Tetragonal GdRhP from first principles

This crystal was derived from LaRhP (I41md) by replacing La by Gd.

Method
Our DFT code relaxed the cell in PBEsol, with our DFT code's soft PAW datasets, plane waves to 420 eV, Gaussian smearing of 0.1 eV. A copy was also relaxed with the hybrid HSE06 (our DFT code) and the machine-learned potential PET-OMat-S.

Computing times, on virtual CPUs of a shared AMD EPYC server
Method | k-points | One run
PBEsol (our DFT code) | 9×9×9 | 76 s on 4 CPUs
r2SCAN (VASP) | 9×9×9 | not given
HSE12s (our DFT code) | 7×7×7 | 3.3 min on 12 CPUs
HSE06 (our DFT code) | 7×7×7 | 2 min on 16 CPUs
PET-OMat-S | n/a | under 1 s on 1 CPU
PBEsol+DMFT (w2dynamics) | 10×10×10 | not given
One run is the wall time to compute the 6-atom cell from scratch, at fixed geometry with those k-points, plus any analysis of its bands, orbitals and charges, which differs between methods. DMFT's k-points and times are for primitive cells, which can have fewer atoms, and one run covers its bands and all the iterations of its loop.

The formation energy's elemental references include orthorhombic P. PBEsol: Without U the 4f levels lie too near the Fermi level. HSE06: An open 4f shell can settle in one of several states, which need not be the lowest. HSE06 tends to make a metal's bands too wide and its moments too large, so a GGA is often nearer to measurement. The density of states is a broadened average over interpolated bands, and can be 20% or more from the value at the Fermi level itself. Bulk GdRhP was computed with parallel spins. At its relaxed geometry under PBEsol, the lower of two antiparallel starts ends within 15 meV per magnetic atom, so the true order is left open.

Properties
Property | PBEsol | HSE06 | PET-OMat-S
Formation energy (eV/atom) | −1.305 | −1.424 | −1.251
Spin moment per atom (μB) | 2.34 | 2.36 | n/a
Volume per atom (Å³) | 18.34 | 18.71 | 19.17
Bulk modulus (GPa) | n/a | n/a | 119
Density of states at E_F (states/eV per atom) | 0.51 | 0.37 | n/a

It has no band gap in PBEsol. It has none in HSE12s or HSE06 either. Dynamical mean-field theory (PBEsol+DMFT in w2dynamics; U = 4.5 eV and J = 0.67 eV on Rh d; a static U of 2 eV on P p; no 4f states) describes the paramagnet at 600 K. Such results depend on U and J, and some true Mott insulators stay metals. The paramagnet is a Fermi liquid. It has a mass enhancement of 1.0 and no large unscreened d moment.

Stability
At 0 K, PET-OMat-S finds no imaginary vibration in a supercell of 24 atoms.

Structure
The crystal is tetragonal (I41md). Its primitive cell in extended XYZ format, in Å:
6
Lattice="0 -3.9435 0 -3.9435 0 0 1.9717 -1.9717 -7.0769" pbc="T T T"
P 0 -3.943 -5.968
P 0 -1.972 -2.43
Rh -1.972 -1.972 -1.22
Rh 0 -1.972 -4.758
Gd -1.972 -1.972 -7.069
Gd -1.972 -3.943 -3.53